Relaxed structures: HfZr3N4

In HfZr3N4, one N atom in 16 (next to 6 Zr) was replaced by O, F or P. All runs used one cell of 32 atoms, in which the atoms and the lattice relaxed.

HfZr3N4 (P4/mmm), relaxed in HSE06:
{"group": "P4/mmm", "cell": {"a": 3.217, "c": 9.113}, "sites": [["Hf", "1c", 0.5, 0.5, 0], ["N", "1a", 0, 0, 0], ["N", "1b", 0, 0, 0.5], ["N", "2h", 0.5, 0.5, 0.2469], ["Zr", "1d", 0.5, 0.5, 0.5], ["Zr", "2g", 0, 0, 0.252]]}

HfZr3N4 (P4/mmm), relaxed in HISS:
{"group": "P4/mmm", "cell": {"a": 3.212, "c": 9.094}, "sites": [["Hf", "1c", 0.5, 0.5, 0], ["N", "1a", 0, 0, 0], ["N", "1b", 0, 0, 0.5], ["N", "2h", 0.5, 0.5, 0.2467], ["Zr", "1d", 0.5, 0.5, 0.5], ["Zr", "2g", 0, 0, 0.252]]}

O substituting for N (next to 6 Zr) in HfZr3N4 (P4/mmm), 1 in 16, relaxed in r2SCAN:
{"group": "I4/mmm", "cell": {"a": 6.465, "c": 18.298}, "sites": [["Hf", "8f", 0.25, 0.25, 0.25], ["N", "2b", 0, 0, 0.5], ["N", "4c", 0, 0.5, 0], ["N", "4d", 0, 0.5, 0.25], ["N", "4e", 0, 0, 0.2494], ["N", "16m", 0.2491, 0.2491, 0.1267], ["O", "2a", 0, 0, 0], ["Zr", "4e", 0, 0, 0.128], ["Zr", "4e", 0, 0, 0.3746], ["Zr", "8g", 0, 0.5, 0.1233], ["Zr", "8h", 0.2421, 0.2421, 0.5]]}

O substituting for N (next to 6 Zr) in HfZr3N4 (P4/mmm), 1 in 16, relaxed in PBEsol:
{"group": "I4/mmm", "cell": {"a": 6.419, "c": 18.169}, "sites": [["Hf", "8f", 0.25, 0.25, 0.25], ["N", "2b", 0, 0, 0.5], ["N", "4c", 0, 0.5, 0], ["N", "4d", 0, 0.5, 0.25], ["N", "4e", 0, 0, 0.2494], ["N", "16m", 0.2494, 0.2494, 0.1264], ["O", "2a", 0, 0, 0], ["Zr", "4e", 0, 0, 0.1276], ["Zr", "4e", 0, 0, 0.3746], ["Zr", "8g", 0, 0.5, 0.1236], ["Zr", "8h", 0.2432, 0.2432, 0.5]]}

O substituting for N (next to 6 Zr) in HfZr3N4 (P4/mmm), 1 in 16, relaxed in HSE06:
{"group": "I4/mmm", "cell": {"a": 6.438, "c": 18.222}, "sites": [["Hf", "8f", 0.25, 0.25, 0.25], ["N", "2b", 0, 0, 0.5], ["N", "4c", 0, 0.5, 0], ["N", "4d", 0, 0.5, 0.25], ["N", "4e", 0, 0, 0.2492], ["N", "16m", 0.2492, 0.2492, 0.1263], ["O", "2a", 0, 0, 0], ["Zr", "4e", 0, 0, 0.128], ["Zr", "4e", 0, 0, 0.3746], ["Zr", "8g", 0, 0.5, 0.1231], ["Zr", "8h", 0.2417, 0.2417, 0.5]]}

O substituting for N (next to 6 Zr) in HfZr3N4 (P4/mmm), 1 in 16, relaxed in HISS:
{"group": "I4/mmm", "cell": {"a": 6.426, "c": 18.185}, "sites": [["Hf", "8f", 0.25, 0.25, 0.25], ["N", "2b", 0, 0, 0.5], ["N", "4c", 0, 0.5, 0], ["N", "4d", 0, 0.5, 0.25], ["N", "4e", 0, 0, 0.2493], ["N", "16m", 0.2492, 0.2492, 0.1264], ["O", "2a", 0, 0, 0], ["Zr", "4e", 0, 0, 0.128], ["Zr", "4e", 0, 0, 0.3746], ["Zr", "8g", 0, 0.5, 0.1231], ["Zr", "8h", 0.2418, 0.2418, 0.5]]}

F substituting for N (next to 6 Zr) in HfZr3N4 (P4/mmm), 1 in 16, relaxed in r2SCAN:
{"group": "I4/mmm", "cell": {"a": 6.482, "c": 18.373}, "sites": [["F", "2a", 0, 0, 0], ["Hf", "8f", 0.25, 0.25, 0.25], ["N", "2b", 0, 0, 0.5], ["N", "4c", 0, 0.5, 0], ["N", "4d", 0, 0.5, 0.25], ["N", "4e", 0, 0, 0.2507], ["N", "16m", 0.2483, 0.2483, 0.1265], ["Zr", "4e", 0, 0, 0.1342], ["Zr", "4e", 0, 0, 0.3734], ["Zr", "8g", 0, 0.5, 0.1221], ["Zr", "8h", 0.2345, 0.2345, 0.5]]}

F substituting for N (next to 6 Zr) in HfZr3N4 (P4/mmm), 1 in 16, relaxed in PBEsol:
{"group": "I4/mmm", "cell": {"a": 6.438, "c": 18.235}, "sites": [["F", "2a", 0, 0, 0], ["Hf", "8f", 0.25, 0.25, 0.25], ["N", "2b", 0, 0, 0.5], ["N", "4c", 0, 0.5, 0], ["N", "4d", 0, 0.5, 0.25], ["N", "4e", 0, 0, 0.2505], ["N", "16m", 0.2486, 0.2486, 0.1261], ["Zr", "4e", 0, 0, 0.1336], ["Zr", "4e", 0, 0, 0.3736], ["Zr", "8g", 0, 0.5, 0.1229], ["Zr", "8h", 0.2355, 0.2355, 0.5]]}

F substituting for N (next to 6 Zr) in HfZr3N4 (P4/mmm), 1 in 16, relaxed in HSE06:
{"group": "I4/mmm", "cell": {"a": 6.455, "c": 18.313}, "sites": [["F", "2a", 0, 0, 0], ["Hf", "8f", 0.25, 0.25, 0.25], ["N", "2b", 0, 0, 0.5], ["N", "4c", 0, 0.5, 0], ["N", "4d", 0, 0.5, 0.25], ["N", "4e", 0, 0, 0.2506], ["N", "16m", 0.2482, 0.2482, 0.1262], ["Zr", "4e", 0, 0, 0.1347], ["Zr", "4e", 0, 0, 0.3731], ["Zr", "8g", 0, 0.5, 0.1215], ["Zr", "8h", 0.2339, 0.2339, 0.5]]}

F substituting for N (next to 6 Zr) in HfZr3N4 (P4/mmm), 1 in 16, relaxed in HISS:
{"group": "I4/mmm", "cell": {"a": 6.442, "c": 18.277}, "sites": [["F", "2a", 0, 0, 0], ["Hf", "8f", 0.25, 0.25, 0.25], ["N", "2b", 0, 0, 0.5], ["N", "4c", 0, 0.5, 0], ["N", "4d", 0, 0.5, 0.25], ["N", "4e", 0, 0, 0.2507], ["N", "16m", 0.2483, 0.2483, 0.1263], ["Zr", "4e", 0, 0, 0.1345], ["Zr", "4e", 0, 0, 0.3731], ["Zr", "8g", 0, 0.5, 0.1215], ["Zr", "8h", 0.2341, 0.2341, 0.5]]}

P substituting for N (next to 6 Zr) in HfZr3N4 (P4/mmm), 1 in 16, relaxed in r2SCAN:
{"group": "I4/mmm", "cell": {"a": 6.536, "c": 18.495}, "sites": [["Hf", "8f", 0.25, 0.25, 0.25], ["N", "2b", 0, 0, 0.5], ["N", "4c", 0, 0.5, 0], ["N", "4d", 0, 0.5, 0.25], ["N", "4e", 0, 0, 0.2527], ["N", "16m", 0.2481, 0.2481, 0.3718], ["P", "2a", 0, 0, 0], ["Zr", "4e", 0, 0, 0.1322], ["Zr", "4e", 0, 0, 0.374], ["Zr", "8g", 0, 0.5, 0.1237], ["Zr", "8h", 0.2367, 0.2367, 0.5]]}

P substituting for N (next to 6 Zr) in HfZr3N4 (P4/mmm), 1 in 16, relaxed in PBEsol:
{"group": "I4/mmm", "cell": {"a": 6.489, "c": 18.362}, "sites": [["Hf", "8f", 0.25, 0.25, 0.25], ["N", "2b", 0, 0, 0.5], ["N", "4c", 0, 0.5, 0], ["N", "4d", 0, 0.5, 0.25], ["N", "4e", 0, 0, 0.2528], ["N", "16m", 0.2485, 0.2485, 0.3724], ["P", "2a", 0, 0, 0], ["Zr", "4e", 0, 0, 0.1324], ["Zr", "4e", 0, 0, 0.374], ["Zr", "8g", 0, 0.5, 0.1241], ["Zr", "8h", 0.2367, 0.2367, 0.5]]}

P substituting for N (next to 6 Zr) in HfZr3N4 (P4/mmm), 1 in 16, relaxed in HSE06:
{"group": "I4/mmm", "cell": {"a": 6.51, "c": 18.411}, "sites": [["Hf", "8f", 0.25, 0.25, 0.25], ["N", "2b", 0, 0, 0.5], ["N", "4c", 0, 0.5, 0], ["N", "4d", 0, 0.5, 0.25], ["N", "4e", 0, 0, 0.2527], ["N", "16m", 0.2482, 0.2482, 0.3722], ["P", "2a", 0, 0, 0], ["Zr", "4e", 0, 0, 0.1324], ["Zr", "4e", 0, 0, 0.3739], ["Zr", "8g", 0, 0.5, 0.1232], ["Zr", "8h", 0.236, 0.236, 0.5]]}

P substituting for N (next to 6 Zr) in HfZr3N4 (P4/mmm), 1 in 16, relaxed in HISS:
{"group": "I4/mmm", "cell": {"a": 6.498, "c": 18.373}, "sites": [["Hf", "8f", 0.25, 0.25, 0.25], ["N", "2b", 0, 0, 0.5], ["N", "4c", 0, 0.5, 0], ["N", "4d", 0, 0.5, 0.25], ["N", "4e", 0, 0, 0.2526], ["N", "16m", 0.2479, 0.2479, 0.372], ["P", "2a", 0, 0, 0], ["Zr", "4e", 0, 0, 0.1321], ["Zr", "4e", 0, 0, 0.374], ["Zr", "8g", 0, 0.5, 0.1232], ["Zr", "8h", 0.2366, 0.2366, 0.5]]}
